Relaxed structures: WMoSe3Te

In a sheet of WMoSe3Te, a fraction x of the Te atoms was replaced by S. Every composition used one cell of 12 atoms with 2 of these sites, and the atoms and the in-plane lattice relaxed.

A sheet of W2Mo2Se6TeS, relaxed in PBEsol (Quantum ESPRESSO):
12
Lattice="5.6787 3.2733 0 -5.6787 3.2733 0 0 0 16.5056" pbc="T T F"
Te 0.453 4.91 6.414
Se -2.376 3.276 6.659
Se 3.302 3.271 6.659
S 0.466 1.637 6.827
W 2.331 1.637 8.325
Mo -0.48 3.24 8.326
Mo 5.199 3.307 8.326
W 2.369 4.91 8.329
Se 0.464 1.637 10.028
Se -2.375 3.279 9.992
Se 3.304 3.267 9.992
Se 0.456 4.91 9.955

A sheet of WMoSe3S, relaxed in PBEsol (Quantum ESPRESSO):
12
Lattice="5.5996 3.2367 0 -5.5996 3.2367 0 0 0 16.4416" pbc="T T F"
Se -2.339 3.237 6.573
Se 3.261 3.237 6.573
S 0.453 1.618 6.744
S 0.453 4.855 6.744
W 2.3 1.618 8.254
Mo -0.458 3.237 8.26
Mo 5.142 3.237 8.26
W 2.3 4.855 8.254
Se -2.34 3.237 9.927
Se 3.259 3.237 9.927
Se 0.45 1.618 9.96
Se 0.45 4.855 9.96
